Relaxed structures: ZrAlSe

In ZrAlSe, every Zr atom was replaced by Ti, Sn or Hf. Each began in the structure of ZrAlSe, and the atoms and the lattice relaxed within its symmetry.

ZrAlSe (P4/nmm), relaxed in PBEsol (our DFT code):
{"group": "P4/nmm", "origin": 2, "cell": {"a": 3.679, "c": 8.535}, "sites": [["Al", "2a", 0.25, 0.75, 0], ["Se", "2c", 0.25, 0.25, 0.3804], ["Zr", "2c", 0.25, 0.25, 0.723]]}

ZrAlSe (P4/nmm), relaxed in optB88-vdW (VASP):
{"group": "P4/nmm", "origin": 2, "cell": {"a": 3.726, "c": 8.659}, "sites": [["Al", "2a", 0.25, 0.75, 0], ["Se", "2c", 0.25, 0.25, 0.3792], ["Zr", "2c", 0.25, 0.25, 0.7251]]}

ZrAlSe (P4/nmm), relaxed in optPBE-vdW (VASP):
{"group": "P4/nmm", "origin": 2, "cell": {"a": 3.736, "c": 8.702}, "sites": [["Al", "2a", 0.25, 0.75, 0], ["Se", "2c", 0.25, 0.25, 0.3791], ["Zr", "2c", 0.25, 0.25, 0.7256]]}

ZrAlSe (P4/nmm), relaxed in HISS (our DFT code):
{"group": "P4/nmm", "origin": 2, "cell": {"a": 3.685, "c": 8.635}, "sites": [["Al", "2a", 0.25, 0.75, 0], ["Se", "2c", 0.25, 0.25, 0.3827], ["Zr", "2c", 0.25, 0.25, 0.7227]]}

TiAlSe (P4/nmm), relaxed in optB88-vdW (VASP):
{"group": "P4/nmm", "origin": 2, "cell": {"a": 3.628, "c": 8.082}, "sites": [["Al", "2a", 0.25, 0.75, 0], ["Se", "2c", 0.25, 0.25, 0.3694], ["Ti", "2c", 0.25, 0.25, 0.7266]]}

TiAlSe (P4/nmm), relaxed in optPBE-vdW (VASP):
{"group": "P4/nmm", "origin": 2, "cell": {"a": 3.64, "c": 8.124}, "sites": [["Al", "2a", 0.25, 0.75, 0], ["Se", "2c", 0.25, 0.25, 0.3693], ["Ti", "2c", 0.25, 0.25, 0.7271]]}

TiAlSe (P4/nmm), relaxed in r2SCAN (our DFT code):
{"group": "P4/nmm", "origin": 2, "cell": {"a": 3.604, "c": 8.088}, "sites": [["Al", "2a", 0.25, 0.75, 0], ["Se", "2c", 0.25, 0.25, 0.3694], ["Ti", "2c", 0.25, 0.25, 0.7266]]}

TiAlSe (P4/nmm), relaxed in HSE06 (our DFT code):
{"group": "P4/nmm", "origin": 2, "cell": {"a": 3.586, "c": 8.038}, "sites": [["Al", "2a", 0.25, 0.75, 0], ["Se", "2c", 0.25, 0.25, 0.3759], ["Ti", "2c", 0.25, 0.25, 0.7243]]}

SnAlSe (P4/nmm), unstable to distortion according to a learned potential, relaxed in optB88-vdW (VASP):
{"group": "P4/nmm", "origin": 2, "cell": {"a": 4.202, "c": 8.504}, "sites": [["Al", "2a", 0.25, 0.75, 0], ["Se", "2c", 0.25, 0.25, 0.3258], ["Sn", "2c", 0.25, 0.25, 0.6815]]}

SnAlSe (P4/nmm), unstable to distortion according to a learned potential, relaxed in optPBE-vdW (VASP):
{"group": "P4/nmm", "origin": 2, "cell": {"a": 4.221, "c": 8.53}, "sites": [["Al", "2a", 0.25, 0.75, 0], ["Se", "2c", 0.25, 0.25, 0.3244], ["Sn", "2c", 0.25, 0.25, 0.683]]}

SnAlSe (P4/nmm), unstable to distortion according to a learned potential, relaxed in r2SCAN (our DFT code) (doubtful: it relaxed to a cell whose proportions differ from the given one's by over 8%):
{"group": "P4/nmm", "origin": 2, "cell": {"a": 4.059, "c": 8.915}, "sites": [["Al", "2a", 0.25, 0.75, 0], ["Se", "2c", 0.25, 0.25, 0.368], ["Sn", "2c", 0.25, 0.25, 0.6886]]}

SnAlSe (P4/nmm), unstable to distortion according to a learned potential, relaxed in HSE06 (our DFT code):
{"group": "P4/nmm", "origin": 2, "cell": {"a": 4.159, "c": 8.292}, "sites": [["Al", "2a", 0.25, 0.75, 0], ["Se", "2c", 0.25, 0.25, 0.3222], ["Sn", "2c", 0.25, 0.25, 0.6854]]}

HfAlSe (P4/nmm), relaxed in PBEsol (our DFT code):
{"group": "P4/nmm", "origin": 2, "cell": {"a": 3.652, "c": 8.471}, "sites": [["Al", "2a", 0.25, 0.75, 0], ["Hf", "2c", 0.25, 0.25, 0.7242], ["Se", "2c", 0.25, 0.25, 0.384]]}

HfAlSe (P4/nmm), relaxed in optB88-vdW (VASP):
{"group": "P4/nmm", "origin": 2, "cell": {"a": 3.696, "c": 8.575}, "sites": [["Al", "2a", 0.25, 0.75, 0], ["Hf", "2c", 0.25, 0.25, 0.7262], ["Se", "2c", 0.25, 0.25, 0.3825]]}

HfAlSe (P4/nmm), relaxed in optPBE-vdW (VASP):
{"group": "P4/nmm", "origin": 2, "cell": {"a": 3.708, "c": 8.614}, "sites": [["Al", "2a", 0.25, 0.75, 0], ["Hf", "2c", 0.25, 0.25, 0.7265], ["Se", "2c", 0.25, 0.25, 0.3825]]}

HfAlSe (P4/nmm), relaxed in HISS (our DFT code):
{"group": "P4/nmm", "origin": 2, "cell": {"a": 3.666, "c": 8.543}, "sites": [["Al", "2a", 0.25, 0.75, 0], ["Hf", "2c", 0.25, 0.25, 0.7239], ["Se", "2c", 0.25, 0.25, 0.3846]]}

TiAlSe (P4/nmm), held on the lattice of ZrAlSe, relaxed in PBEsol (our DFT code):
{"group": "P4/nmm", "origin": 2, "cell": {"a": 3.679, "c": 8.535}, "sites": [["Al", "2a", 0.25, 0.75, 0], ["Se", "2c", 0.25, 0.25, 0.3635], ["Ti", "2c", 0.25, 0.25, 0.732]]}

TiAlSe (P4/nmm), held on the lattice of ZrAlSe, relaxed in optB88-vdW (VASP):
{"group": "P4/nmm", "origin": 2, "cell": {"a": 3.726, "c": 8.657}, "sites": [["Al", "2a", 0.25, 0.75, 0], ["Se", "2c", 0.25, 0.25, 0.3568], ["Ti", "2c", 0.25, 0.25, 0.7376]]}

TiAlSe (P4/nmm), held on the lattice of ZrAlSe, relaxed in optPBE-vdW (VASP):
{"group": "P4/nmm", "origin": 2, "cell": {"a": 3.736, "c": 8.7}, "sites": [["Al", "2a", 0.25, 0.75, 0], ["Se", "2c", 0.25, 0.25, 0.3544], ["Ti", "2c", 0.25, 0.25, 0.7397]]}

TiAlSe (P4/nmm), held on the lattice of ZrAlSe, relaxed in r2SCAN (our DFT code):
{"group": "P4/nmm", "origin": 2, "cell": {"a": 3.705, "c": 8.691}, "sites": [["Al", "2a", 0.25, 0.75, 0], ["Se", "2c", 0.25, 0.25, 0.3505], ["Ti", "2c", 0.25, 0.25, 0.7422]]}

TiAlSe (P4/nmm), held on the lattice of ZrAlSe, relaxed in HSE06 (our DFT code):
{"group": "P4/nmm", "origin": 2, "cell": {"a": 3.69, "c": 8.643}, "sites": [["Al", "2a", 0.25, 0.75, 0], ["Se", "2c", 0.25, 0.25, 0.3581], ["Ti", "2c", 0.25, 0.25, 0.7382]]}
